Relaxed structures: La2Pd3Zn6

Films of La2Pd3Zn6 with (10-10) faces were cut to different thicknesses. Each has the bulk's composition, and bare surfaces. Indices refer to the conventional cell of the ordered crystal (P-62m). The in-plane lattice was held at the bulk's, and all atoms relaxed.

La2Pd3Zn6 (P-62m), relaxed in PBEsol:
{"group": "P-62m", "cell": {"a": 7.62, "c": 4.054}, "sites": [["La", "2c", "1/3", "2/3", 0], ["Pd", "3g", 0, 0.6054, 0.5], ["Zn", "3f", 0, 0.8096, 0], ["Zn", "3g", 0, 0.267, 0.5]]}

The (10-10) surface of La2Pd3Zn6 (P-62m), 6.6 Å film, relaxed in r2SCAN:
11
Lattice="7.6936 0 0 0 4.0972 0 0 0 18.2041" pbc="T T F"
Pd 2.325 2.049 6.564
La 0.099 0 7.084
Zn 4.813 2.049 7.385
Zn 3.158 0 7.784
Zn 5.284 0 9.102
Zn 1.732 2.049 9.102
Pd 6.815 2.049 9.102
Zn 3.158 0 10.421
Zn 4.813 2.049 10.819
La 0.099 0 11.12
Pd 2.325 2.049 11.64

The (10-10) surface of La2Pd3Zn6 (P-62m), 6.6 Å film, relaxed in PBEsol:
11
Lattice="7.6201 0 0 0 4.0547 0 0 0 18.2041" pbc="T T F"
Pd 2.273 2.027 6.566
La 0.103 0 7.104
Zn 4.762 2.027 7.402
Zn 3.129 0 7.786
Zn 5.243 0 9.102
Zn 1.741 2.027 9.102
Pd 6.774 2.027 9.102
Zn 3.129 0 10.418
Zn 4.762 2.027 10.802
La 0.103 0 11.1
Pd 2.273 2.027 11.638

The (10-10) surface of La2Pd3Zn6 (P-62m), 13.2 Å film, relaxed in r2SCAN:
22
Lattice="7.6936 0 0 0 4.0972 0 0 0 24.8084" pbc="T T F"
Pd 2.292 2.049 6.528
La 0.125 0 7.076
Zn 4.814 2.049 7.384
Zn 3.243 0 7.63
Pd 6.844 2.049 9.018
Zn 5.301 0 9.105
Zn 1.773 2.049 9.075
Zn 3.079 0 10.249
Zn 4.866 2.049 10.88
La 7.67 0 11.339
Pd 2.307 2.049 11.661
Pd 6.154 2.049 13.147
La 3.823 0 13.469
Zn 1.019 2.049 13.928
Zn 6.926 0 14.559
Zn 1.454 0 15.703
Zn 5.62 2.049 15.734
Pd 2.997 2.049 15.79
Zn 7.09 0 17.179
Zn 0.967 2.049 17.424
La 3.972 0 17.733
Pd 6.139 2.049 18.281

The (10-10) surface of La2Pd3Zn6 (P-62m), 13.2 Å film, relaxed in PBEsol:
22
Lattice="7.6201 0 0 0 4.0547 0 0 0 24.8084" pbc="T T F"
Pd 2.239 2.027 6.557
La 0.129 0 7.129
Zn 4.765 2.027 7.428
Zn 3.206 0 7.664
Zn 5.256 0 9.133
Zn 1.777 2.027 9.107
Pd 6.799 2.027 9.057
Zn 3.046 0 10.275
Zn 4.813 2.027 10.88
La 7.599 0 11.351
Pd 2.281 2.027 11.688
Pd 6.091 2.027 13.12
La 3.789 0 13.458
Zn 1.003 2.027 13.928
Zn 6.856 0 14.533
Zn 1.446 0 15.676
Zn 5.587 2.027 15.702
Pd 2.989 2.027 15.752
Zn 7.016 0 17.144
Zn 0.955 2.027 17.38
La 3.939 0 17.679
Pd 6.049 2.027 18.251

The (10-10) surface of La2Pd3Zn6 (P-62m), 19.8 Å film, relaxed in r2SCAN:
33
Lattice="7.6936 0 0 0 4.0972 0 0 0 31.4127" pbc="T T F"
Pd 2.311 2.049 6.508
La 0.135 0 7.05
Zn 4.819 2.049 7.353
Zn 3.244 0 7.629
Pd 6.848 2.049 8.981
Zn 5.312 0 9.076
Zn 1.779 2.049 9.059
Zn 3.095 0 10.245
Zn 4.867 2.049 10.849
La 7.687 0 11.295
Pd 2.326 2.049 11.651
Pd 6.165 2.049 13.106
La 3.821 0 13.475
Zn 1.025 2.049 13.909
Zn 6.941 0 14.448
Zn 1.442 0 15.706
Pd 3.001 2.049 15.706
Zn 5.602 2.049 15.706
Zn 6.941 0 16.964
Zn 1.025 2.049 17.503
La 3.821 0 17.938
Pd 6.165 2.049 18.306
Pd 2.326 2.049 19.762
La 7.687 0 20.118
Zn 4.867 2.049 20.563
Zn 3.095 0 21.168
Zn 5.312 0 22.336
Zn 1.779 2.049 22.353
Pd 6.848 2.049 22.431
Zn 3.244 0 23.783
Zn 4.819 2.049 24.06
La 0.135 0 24.363
Pd 2.311 2.049 24.905

The (10-10) surface of La2Pd3Zn6 (P-62m), 19.8 Å film, relaxed in PBEsol:
33
Lattice="7.6201 0 0 0 4.0547 0 0 0 31.4127" pbc="T T F"
Pd 2.255 2.027 6.567
La 0.138 0 7.133
Zn 4.767 2.027 7.424
Zn 3.205 0 7.691
Pd 6.799 2.027 9.049
Zn 5.263 0 9.132
Zn 1.779 2.027 9.122
Zn 3.059 0 10.3
Zn 4.814 2.027 10.881
La 7.614 0 11.333
Pd 2.297 2.027 11.709
Pd 6.1 2.027 13.113
La 3.789 0 13.492
Zn 1.01 2.027 13.942
Zn 6.877 0 14.454
Zn 1.442 0 15.706
Pd 2.999 2.027 15.706
Zn 5.572 2.027 15.706
Zn 6.877 0 16.959
Zn 1.01 2.027 17.47
La 3.789 0 17.92
Pd 6.1 2.027 18.3
Pd 2.297 2.027 19.704
La 7.614 0 20.08
Zn 4.814 2.027 20.531
Zn 3.059 0 21.113
Zn 5.263 0 22.28
Zn 1.779 2.027 22.29
Pd 6.799 2.027 22.364
Zn 3.205 0 23.721
Zn 4.767 2.027 23.989
La 0.138 0 24.28
Pd 2.255 2.027 24.846
